Relaxed structures: Y2Ir3AuSi4

In Y2Ir3AuSi4, one Si atom in 12 (site 2 of 3) was replaced by Ge or As. All runs used one cell of 30 atoms, in which the atoms and the lattice relaxed.

Y2Ir3AuSi4 (C222), relaxed in PBEsol:
{"group": "C222", "cell": {"a": 5.815, "b": 5.826, "c": 9.914}, "sites": [["Au", "2b", 0, 0.5, 0], ["Ir", "2a", 0, 0, 0], ["Ir", "4k", 0.25, 0.25, 0.3756], ["Si", "2c", 0, 0.5, 0.5], ["Si", "2d", 0, 0, 0.5], ["Si", "4k", 0.25, 0.25, 0.1414], ["Y", "4k", 0.25, 0.25, 0.7396]]}

Ge substituting for Si (site 2 of 3) in Y2Ir3AuSi4 (C222), 1 in 12, relaxed in PBEsol:
{"group": "C222", "cell": {"a": 5.824, "b": 17.555, "c": 9.91}, "sites": [["Au", "2b", 0, 0.5, 0], ["Au", "4g", 0, 0.1665, 0], ["Ge", "2d", 0, 0, 0.5], ["Ir", "2a", 0, 0, 0], ["Ir", "4g", 0, 0.3334, 0], ["Ir", "4k", 0.25, 0.25, 0.3743], ["Ir", "8l", 0.2445, 0.4146, 0.6254], ["Si", "2c", 0, 0.5, 0.5], ["Si", "4h", 0, 0.1676, 0.5], ["Si", "4h", 0, 0.3315, 0.5], ["Si", "4k", 0.25, 0.25, 0.1401], ["Si", "8l", 0.2497, 0.4167, 0.8592], ["Y", "4k", 0.25, 0.25, 0.7408], ["Y", "8l", 0.2497, 0.0836, 0.2601]]}

As substituting for Si (site 2 of 3) in Y2Ir3AuSi4 (C222), 1 in 12, relaxed in PBEsol:
{"group": "C222", "cell": {"a": 5.854, "b": 17.616, "c": 9.838}, "sites": [["As", "2d", 0, 0, 0.5], ["Au", "2b", 0, 0.5, 0], ["Au", "4g", 0, 0.1659, 0], ["Ir", "2a", 0, 0, 0], ["Ir", "4g", 0, 0.3337, 0], ["Ir", "4k", 0.25, 0.25, 0.3737], ["Ir", "8l", 0.2464, 0.4145, 0.6224], ["Si", "2c", 0, 0.5, 0.5], ["Si", "4h", 0, 0.1696, 0.5], ["Si", "4h", 0, 0.331, 0.5], ["Si", "4k", 0.25, 0.25, 0.1382], ["Si", "8l", 0.2499, 0.4171, 0.8587], ["Y", "4k", 0.25, 0.25, 0.7416], ["Y", "8l", 0.2484, 0.4161, 0.2609]]}
